MgZrIrCo (F-43m)

The starting structure is a calculated one from the Alexandria database (agm001384832).

Method
Our DFT code relaxed the cell in r2SCAN, with our DFT code's soft PAW datasets, plane waves to 500 eV, Gaussian smearing of 0.1 eV. A copy was also relaxed with the hybrid HSE06 (our DFT code), PBEsol (our DFT code) and the machine-learned potential MACE-MPA-0.

Computing times, on virtual CPUs of a shared AMD EPYC server
Method | k-points | One run
r2SCAN (our DFT code) | 10×10×10 | 24 s on 1 CPU
r2SCAN (VASP) | 10×10×10 | not given
PBEsol (our DFT code) | 10×10×10 | 22 s on 1 CPU
TPSS (VASP) | 10×10×10 | not given
MN15-L (VASP) | 10×10×10 | not given
HSE06 (our DFT code) | 8×8×8 | 32 s on 4 CPUs
HSE12 (our DFT code) | 8×8×8 | 33 s on 4 CPUs
MACE-MPA-0 | n/a | under 1 s on 1 CPU
PBEsol+DMFT (w2dynamics) | 10×10×10 | not given
One run is the wall time to compute the 4-atom cell from scratch, at fixed geometry with those k-points, plus any analysis of its bands, orbitals and charges, which differs between methods. DMFT's k-points and times are for primitive cells, which can have fewer atoms, and one run covers its bands and all the iterations of its loop.

The properties listed below are for a state with no moment on Co. The Fermi velocity is from interpolated bands, which at times puts it 10 to 20% too low. HSE06 tends to make a metal's bands too wide and its moments too large, so a GGA is often nearer to measurement. The density of states is a broadened average over interpolated bands, and can be 20% or more from the value at the Fermi level itself.

Structure
The crystal is cubic (F-43m). Its primitive cell in JSON:
{"lattice_angstrom": [[-3.1393, -2.2199, -2.2199], [0.0, -4.4397, 0.0], [-3.1393, -2.2199, 2.2199]], "species": ["Mg", "Co", "Zr", "Ir"], "fractional": [[0.0, 0.0, 0.0], [0.75, 0.75, 0.75], [0.5, 0.5, 0.5], [0.25, 0.25, 0.25]]}

Stability
At 0 K, r2SCAN finds no imaginary vibration at the zone centre.

Properties
Property | r2SCAN | HSE06 | PBEsol | MACE-MPA-0
Formation energy (eV/atom) | −0.478 | −0.486 | −0.459 | −0.471
Volume per atom (Å³) | 15.47 | 15.34 | 15.21 | 15.97
Bulk modulus (GPa) | n/a | 171 | 169 | 141
Density of states at E_F (states/eV per atom) | 0.26 | 0.09 | 0.34 | n/a
Shear modulus (GPa) | n/a | 103 | 75 | 59
Debye temperature from elasticity (K) | n/a | 429 | 367 | 328
Highest phonon at Γ (cm⁻¹) | 313 | 318 | 315 | 303
Mean Fermi velocity (10⁵ m/s) | 3.4 | n/a | 3.4 | n/a

It has no band gap in r2SCAN. It has none in HSE06 or HSE12 either. Dynamical mean-field theory (PBEsol+DMFT in w2dynamics; U = 7.3 eV and J = 0.88 eV on Co d) describes the paramagnet at 600 K. Such results depend on U and J. The paramagnet is a Fermi liquid. It has a mass enhancement of 1.4 and no large unscreened d moment.